Relaxed structures: FeTeSe

Biaxial strain was applied to FeTeSe in the (001) plane. Positive strain is tensile. Indices refer to the conventional cell of the ordered crystal (Pmn21). The atoms and the rest of the lattice relaxed, so that the only stress is the imposed one.

FeTeSe (Pmn21), -1% biaxial strain in the (001) plane, relaxed in PBE (GPAW):
{"group": "Pmn2_1", "cell": {"a": 3.721, "b": 4.971, "c": 6.048}, "sites": [["Fe", "2a", 0, 0.7364, 0.9989], ["Se", "2a", 0, 0.5294, 0.6363], ["Te", "2a", 0, 0.9715, 0.3648]]}

FeTeSe (Pmn21), +1% biaxial strain in the (001) plane, relaxed in PBE (GPAW):
{"group": "Pmn2_1", "cell": {"a": 3.796, "b": 5.072, "c": 6.009}, "sites": [["Fe", "2a", 0, 0.7369, 0.9986], ["Se", "2a", 0, 0.5279, 0.6355], ["Te", "2a", 0, 0.9737, 0.3659]]}

FeTeSe (Pmn21), +2% biaxial strain in the (001) plane, relaxed in PBE (GPAW):
{"group": "Pmn2_1", "cell": {"a": 3.834, "b": 5.122, "c": 5.99}, "sites": [["Fe", "2a", 0, 0.7371, 0.9985], ["Se", "2a", 0, 0.5273, 0.6351], ["Te", "2a", 0, 0.9748, 0.3664]]}

FeTeSe (Pmn21), +2% biaxial strain in the (001) plane, other dimensions held, relaxed in PBE (GPAW):
{"group": "Pmn2_1", "cell": {"a": 3.834, "b": 5.122, "c": 6.028}, "sites": [["Fe", "2a", 0, 0.7373, 0.9986], ["Se", "2a", 0, 0.5275, 0.6352], ["Te", "2a", 0, 0.9746, 0.3662]]}
